Relaxed structures: Hg2Zn2S3Se

One point defect at a time was put into Hg2Zn2S3Se: Se-on-Hg antisite (next to 4 S); S interstitial. The perfect cell has 32 atoms. Its lattice was held, and the atoms relaxed.

A neutral Se-on-Hg antisite (next to 4 S) in Hg2Zn2S3Se (Cm), 32-atom cell, relaxed in HSE06:
32
Lattice="0 8.0903 0 3.2988 4.0451 -6.2147 -11.7617 4.0451 -6.1857" pbc="T T T"
Se -9.303 14.158 -10.65
S -6.676 14.158 -10.37
S -6.758 10.113 -10.268
Hg -6.525 8.018 -8.792
Hg -6.525 12.208 -8.792
Zn -3.136 6.068 -8.334
Zn -3.136 10.113 -8.335
S -4.227 8.09 -7.706
S -4.227 12.136 -7.706
Se -0.942 10.113 -7.157
Se -0.973 6.068 -7.067
Se -8.496 8.074 -7.056
Se -8.496 12.152 -7.056
Zn -0.844 3.997 -5.721
Zn -0.844 8.138 -5.721
Zn -8.232 10.113 -5.687
Zn -8.315 6.068 -5.622
Hg 2.785 6.068 -5.257
Hg -4.831 4.06 -5.21
Hg -4.831 8.076 -5.21
S -6.237 6.068 -4.479
S -6.191 10.113 -4.477
S 1.215 4.019 -4.419
S 1.215 8.117 -4.419
S -2.527 4.06 -4.129
S -2.527 8.076 -4.129
Hg -2.332 2.023 -2.641
Hg -2.103 6.068 -2.593
Zn 1.062 4.098 -2.035
Zn 1.062 8.037 -2.035
S -0.041 2.023 -1.506
S 0.052 6.068 -1.456

A neutral Se-on-Hg antisite (next to 4 S) in Hg2Zn2S3Se (Cm), 32-atom cell, relaxed in PBEsol:
32
Lattice="0 7.9907 0 3.2697 3.9954 -6.1475 -11.6645 3.9954 -6.1223" pbc="T T T"
Se -9.174 13.984 -10.514
S -6.687 13.984 -10.251
S -6.709 9.988 -10.189
Hg -6.462 7.963 -8.676
Hg -6.462 12.014 -8.676
Zn -3.109 5.993 -8.243
Zn -3.1 9.988 -8.239
S -4.182 7.991 -7.622
S -4.182 11.986 -7.622
Se -0.932 9.988 -7.074
Se -0.965 5.993 -7.015
Se -8.45 7.971 -6.983
Se -8.45 12.006 -6.983
Zn -0.809 3.961 -5.656
Zn -0.809 8.025 -5.656
Zn -8.244 5.993 -5.56
Zn -8.217 9.988 -5.642
Hg 2.72 5.993 -5.233
Hg -4.796 3.999 -5.136
Hg -4.796 7.987 -5.136
S 1.206 4.041 -4.382
S -6.202 5.993 -4.422
S 1.206 7.946 -4.382
S -6.203 9.988 -4.431
S -2.497 4.02 -4.1
S -2.497 7.966 -4.1
Hg -2.273 1.998 -2.62
Hg -2.063 5.993 -2.551
Zn 1.046 4.067 -2.043
Zn 1.046 7.919 -2.043
S 0.006 1.998 -1.527
S 0.054 5.993 -1.364

A neutral Se-on-Hg antisite (next to 4 S) in Hg2Zn2S3Se (Cm), 32-atom cell, relaxed in r2SCAN:
32
Lattice="0 8.0399 0 3.3081 4.0199 -6.1975 -11.7656 4.0199 -6.153" pbc="T T T"
Se -9.293 14.07 -10.6
S -6.705 14.07 -10.353
S -6.746 10.05 -10.245
Hg -6.511 7.973 -8.738
Hg -6.511 12.126 -8.738
Zn -3.126 6.03 -8.302
Zn -3.129 10.05 -8.304
S -4.206 8.038 -7.677
S -4.206 12.061 -7.677
Se -0.967 6.03 -7.061
Se -0.947 10.05 -7.123
Se -8.507 8.021 -7.027
Se -8.507 12.079 -7.027
Zn -0.832 3.984 -5.7
Zn -0.832 8.076 -5.7
Zn -8.261 10.05 -5.672
Zn -8.324 6.03 -5.593
Hg 2.779 6.03 -5.253
Hg -4.831 4.031 -5.17
Hg -4.831 8.029 -5.17
S -6.241 10.05 -4.452
S 1.205 4.034 -4.411
S -6.267 6.03 -4.449
S 1.205 8.026 -4.411
S -2.513 4.052 -4.127
S -2.513 8.008 -4.127
Hg -2.309 2.01 -2.637
Hg -2.082 6.03 -2.527
Zn 1.071 4.074 -2.046
Zn 1.071 7.985 -2.046
S -0.007 2.01 -1.523
S 0.086 6.03 -1.418

A neutral S interstitial in Hg2Zn2S3Se (Cm), 32-atom cell, relaxed in HSE06:
33
Lattice="0 8.0903 0 3.2988 4.0451 -6.2147 -11.7617 4.0451 -6.1857" pbc="T T T"
Hg -9.052 10.258 -11.223
S -6.77 14.085 -10.279
S -6.734 10.009 -10.247
Hg -6.485 12.058 -8.808
Hg -6.542 7.979 -8.722
Zn -3.151 6.056 -8.26
Zn -10.593 8.034 -8.287
Zn -3.122 10.061 -8.257
Zn -10.573 11.697 -8.072
S -4.22 12.095 -7.697
S -4.258 8.057 -7.646
Se -1.013 6.137 -6.977
Se -8.522 7.978 -6.985
Se -0.963 10.1 -7.002
Se -8.414 12.002 -6.986
Zn -0.727 4.032 -5.628
Zn -8.318 5.956 -5.584
Zn -0.803 8.136 -5.485
Zn -8.27 10.003 -5.546
Hg -4.978 3.955 -5.268
Hg -4.776 7.916 -5.131
Hg 2.611 10.101 -5.051
S 1.307 4.054 -4.455
S -6.266 6.007 -4.415
S -6.208 10.017 -4.407
S -2.626 4.435 -4.323
S 1.273 8.026 -4.268
S -2.58 8.276 -4.001
Hg -2.794 2.57 -2.736
S -0.233 2.248 -2.525
Hg -2.244 6.287 -2.51
S -0.071 5.761 -1.334
S -0.473 0.918 -0.984

A neutral S interstitial in Hg2Zn2S3Se (Cm), 32-atom cell, relaxed in PBEsol:
33
Lattice="0 7.9907 0 3.2697 3.9954 -6.1475 -11.6645 3.9954 -6.1223" pbc="T T T"
S -6.698 9.856 -10.165
S -6.72 13.896 -10.172
Hg -6.404 11.874 -8.723
Hg -6.466 7.868 -8.616
Zn -3.108 5.974 -8.164
Zn -10.499 7.9 -8.198
Zn -3.085 9.92 -8.172
Zn -10.494 11.543 -7.953
S -4.203 7.944 -7.552
S -4.159 11.929 -7.613
Se -0.979 6.08 -6.913
Se -8.457 7.862 -6.907
Se -0.947 9.978 -6.934
Se -8.342 11.839 -6.916
Zn -0.727 3.981 -5.574
Zn -8.248 5.863 -5.522
Zn -8.214 9.868 -5.486
Zn -0.807 8.042 -5.415
Hg -4.926 3.807 -5.203
Hg 2.664 6.171 -5.015
Hg -4.724 7.74 -5.048
Hg 2.587 9.975 -4.988
S 1.271 4.007 -4.408
S -6.224 5.875 -4.364
S -2.605 4.525 -4.345
S -6.183 9.834 -4.348
S 1.226 7.942 -4.188
S -2.567 8.279 -3.962
Hg -2.756 2.73 -2.7
S -0.236 2.2 -2.551
Hg -2.187 6.335 -2.463
S -0.064 5.658 -1.311
S -0.541 0.875 -0.99

A neutral S interstitial in Hg2Zn2S3Se (Cm), 32-atom cell, relaxed in r2SCAN:
33
Lattice="0 8.0399 0 3.3081 4.0199 -6.1975 -11.7656 4.0199 -6.153" pbc="T T T"
Hg -9.041 10.285 -11.21
S -6.734 9.885 -10.237
S -6.762 13.965 -10.244
Hg -6.456 11.92 -8.782
Hg -6.517 7.887 -8.639
Zn -10.595 7.977 -8.269
Zn -3.141 6.014 -8.236
Zn -3.099 9.975 -8.239
Zn -10.578 11.618 -8.022
S -4.184 11.996 -7.681
S -4.228 7.992 -7.598
Se -1.008 6.111 -6.952
Se -8.548 7.891 -6.954
Se -0.938 10.048 -7.002
Se -8.416 11.891 -6.969
Zn -0.739 3.992 -5.6
Zn -8.321 5.878 -5.562
Zn -0.82 8.105 -5.468
Zn -8.287 9.913 -5.522
Hg -4.949 3.756 -5.258
Hg -4.737 7.699 -5.053
Hg 2.616 10.099 -4.994
S 1.284 4.087 -4.447
S -2.628 4.53 -4.367
S -6.285 5.868 -4.397
S -6.247 9.865 -4.377
S 1.237 8.008 -4.236
S -2.586 8.342 -4.006
Hg -2.816 2.803 -2.648
S -0.272 2.261 -2.539
Hg -2.168 6.416 -2.482
S -0.055 5.711 -1.308
S -0.484 0.923 -0.996
